Relaxed structures: Sr4YTe5

Films of Sr4YTe5 with (110) faces were cut to different thicknesses. Each has the bulk's composition, and bare surfaces. Indices refer to the conventional cell of the ordered crystal (I4/m). On the cubic axes of the simpler crystal in which Sr and Y aren't told apart, (110) is of the type {210}. The in-plane lattice was held at the bulk's, and all atoms relaxed.

The (110) surface of Sr4YTe5 (I4/m), 7.2 Å film, relaxed in r2SCAN (VASP):
10
Lattice="6.5767 0 0 -3.2883 7.3465 0 0 0 18.7402" pbc="T T F"
Te 0 5.965 6.516
Sr 3.288 5.678 6.643
Te 3.288 2.726 7.796
Sr 0 3.072 8.051
Te 0 0 9.37
Y 3.288 0 9.37
Sr 3.288 4.275 10.689
Te 0 4.62 10.944
Sr 0 1.668 12.097
Te 3.288 1.381 12.224

The (110) surface of Sr4YTe5 (I4/m), 7.2 Å film, relaxed in PBEsol (GPAW):
10
Lattice="6.4758 0 0 -3.2379 7.2355 0 0 0 18.7402" pbc="T T F"
Te 0 5.893 6.553
Sr 3.238 5.597 6.674
Te 3.238 2.673 7.798
Sr 0 3.033 8.075
Te 0 0 9.37
Y 3.238 0 9.37
Sr 3.238 4.203 10.665
Te 0 4.563 10.942
Sr 0 1.638 12.066
Te 3.238 1.342 12.187

The (110) surface of Sr4YTe5 (I4/m), 14.5 Å film, relaxed in r2SCAN (VASP):
20
Lattice="6.5767 0 0 -3.2883 7.3465 0 0 0 25.9795" pbc="T T F"
Te 0 5.941 6.434
Sr 3.288 5.648 6.597
Te 3.288 2.747 7.854
Sr 0 3.036 7.955
Te 0 0.016 9.269
Y 0 7.321 9.271
Sr 3.288 4.429 10.831
Te 0 4.544 10.777
Te 3.288 1.393 12.114
Sr 0 1.482 12.213
Sr 0 5.864 13.767
Te 3.288 5.953 13.865
Sr 3.288 2.917 15.148
Te 0 2.803 15.203
Y 0 0.025 16.708
Te 0 7.331 16.71
Sr 0 4.311 18.024
Te 3.288 4.599 18.125
Sr 3.288 1.699 19.383
Te 0 1.405 19.545

The (110) surface of Sr4YTe5 (I4/m), 14.5 Å film, relaxed in PBEsol (GPAW):
20
Lattice="6.4758 0 0 -3.2379 7.2355 0 0 0 25.9795" pbc="T T F"
Te 0 5.877 6.525
Sr 3.238 5.573 6.68
Te 3.238 2.701 7.919
Sr 0 2.995 8.014
Te 0 0.02 9.325
Y 0 7.213 9.336
Te 0 4.474 10.804
Sr 3.238 4.362 10.86
Te 3.238 1.37 12.131
Sr 0 1.466 12.224
Sr 0 5.769 13.755
Te 3.238 5.866 13.848
Sr 3.238 2.874 15.12
Te 0 2.762 15.175
Y 0 0.022 16.643
Te 0 7.216 16.655
Sr 0 4.241 17.966
Te 3.238 4.534 18.06
Sr 3.238 1.663 19.3
Te 0 1.359 19.454

The (110) surface of Sr4YTe5 (I4/m), 21.7 Å film, relaxed in r2SCAN (VASP):
30
Lattice="6.5767 0 0 -3.2883 7.3465 0 0 0 33.2187" pbc="T T F"
Te 0 5.933 6.378
Sr 3.288 5.647 6.551
Te 3.288 2.739 7.793
Sr 0 3.026 7.902
Te 0 0.016 9.23
Y 0 7.313 9.208
Te 0 4.536 10.722
Sr 3.288 4.417 10.766
Te 3.288 1.38 12.05
Sr 0 1.491 12.193
Sr 0 5.844 13.724
Te 3.288 5.935 13.786
Sr 3.288 2.905 15.093
Te 0 2.815 15.213
Y 0 0 16.609
Te 3.288 0 16.609
Te 3.288 4.532 18.006
Sr 0 4.441 18.126
Te 0 1.411 19.433
Sr 3.288 1.503 19.495
Sr 3.288 5.855 21.025
Te 0 5.967 21.169
Te 3.288 2.81 22.497
Sr 0 2.93 22.452
Y 3.288 0.033 24.011
Te 3.288 7.33 23.989
Sr 3.288 4.321 25.317
Te 0 4.607 25.426
Sr 0 1.699 26.668
Te 3.288 1.413 26.841

The (110) surface of Sr4YTe5 (I4/m), 21.7 Å film, relaxed in PBEsol (GPAW):
30
Lattice="6.4758 0 0 -3.2379 7.2355 0 0 0 33.2187" pbc="T T F"
Te 0 5.876 6.52
Sr 3.238 5.581 6.689
Te 3.238 2.702 7.908
Sr 0 2.993 8.011
Te 0 0.029 9.341
Y 0 7.211 9.324
Sr 3.238 4.355 10.848
Te 0 4.473 10.802
Te 3.238 1.358 12.116
Sr 0 1.482 12.262
Sr 0 5.751 13.767
Te 3.238 5.854 13.824
Sr 3.238 2.862 15.106
Te 0 2.776 15.243
Y 0 0 16.609
Te 3.238 0 16.609
Te 3.238 4.46 17.975
Sr 0 4.373 18.112
Te 0 1.382 19.395
Sr 3.238 1.484 19.451
Sr 3.238 5.753 20.957
Te 0 5.877 21.103
Te 3.238 2.762 22.417
Sr 0 2.88 22.37
Y 3.238 0.024 23.895
Te 3.238 7.206 23.877
Sr 3.238 4.243 25.208
Te 0 4.534 25.311
Sr 0 1.655 26.529
Te 3.238 1.36 26.699
